Relaxed structures: SnSi3C4

In strained SnSi3C4, one C atom in 16 (site 1 of 2) was replaced by B, N or P. All runs used one cell of 32 atoms, in which the atoms and the lattice normal to the strained plane relaxed.

SnSi3C4 (R3m), under -0.5% of biaxial strain in the (111) plane (on the ordered crystal's own axes), relaxed in PBEsol (VASP):
{"group": "R3m", "cell": {"a": 6.364, "c": 7.846}, "sites": [["C", "3a", 0, 0, 0.0187], ["C", "9b", 0.0246, 0.5123, 0.9934], ["Si", "9b", 0.1668, 0.3336, 0.0834], ["Sn", "3a", 0, 0, 0.7509]]}

B substituting for C (site 1 of 2) in SnSi3C4 (R3m), under -0.5% of biaxial strain in the (111) plane (on the ordered crystal's own axes), 1 in 16, spin-polarized, relaxed in PBEsol (VASP):
{"group": "R3m", "cell": {"a": 12.729, "c": 7.851}, "sites": [["B", "3a", 0, 0, 0.0283], ["C", "9b", 0.0007, 0.5004, 0.019], ["C", "9b", 0.0894, 0.1788, 0.6609], ["C", "9b", 0.156, 0.078, 0.3283], ["C", "18c", 0.0865, 0.4072, 0.6587], ["Si", "9b", 0.083, 0.1659, 0.416], ["Si", "9b", 0.1737, 0.0868, 0.0812], ["Si", "18c", 0.084, 0.4161, 0.4163], ["Sn", "3a", 0, 0, 0.7522], ["Sn", "9b", 0.0024, 0.5012, 0.7512]]}

N substituting for C (site 1 of 2) in SnSi3C4 (R3m), under -0.5% of biaxial strain in the (111) plane (on the ordered crystal's own axes), 1 in 16, relaxed in PBEsol (VASP):
{"group": "R3m", "cell": {"a": 12.729, "c": 7.83}, "sites": [["C", "9b", 0.0895, 0.179, 0.6614], ["C", "9b", 0.1534, 0.0767, 0.325], ["C", "9b", 0.1667, 0.3334, 0.3522], ["C", "18c", 0.0903, 0.4121, 0.6601], ["N", "3a", 0, 0, 0.0201], ["Si", "9b", 0.0833, 0.1666, 0.4163], ["Si", "9b", 0.1685, 0.0843, 0.0846], ["Si", "18c", 0.0005, 0.2506, 0.7503], ["Sn", "3a", 0, 0, 0.7467], ["Sn", "9b", 0.1672, 0.3344, 0.084]]}

P substituting for C (site 1 of 2) in SnSi3C4 (R3m), under -0.5% of biaxial strain in the (111) plane (on the ordered crystal's own axes), 1 in 16, relaxed in PBEsol (VASP):
{"group": "R3m", "cell": {"a": 12.729, "c": 7.957}, "sites": [["C", "9b", 0.0909, 0.1818, 0.6566], ["C", "9b", 0.1575, 0.0787, 0.3292], ["C", "9b", 0.167, 0.3339, 0.3524], ["C", "18c", 0.0846, 0.4064, 0.659], ["P", "3a", 0, 0, 0.017], ["Si", "9b", 0.0841, 0.1681, 0.4153], ["Si", "9b", 0.1906, 0.0953, 0.0924], ["Si", "18c", 0.0851, 0.4167, 0.417], ["Sn", "3a", 0, 0, 0.7218], ["Sn", "9b", 0.0026, 0.5013, 0.7558]]}
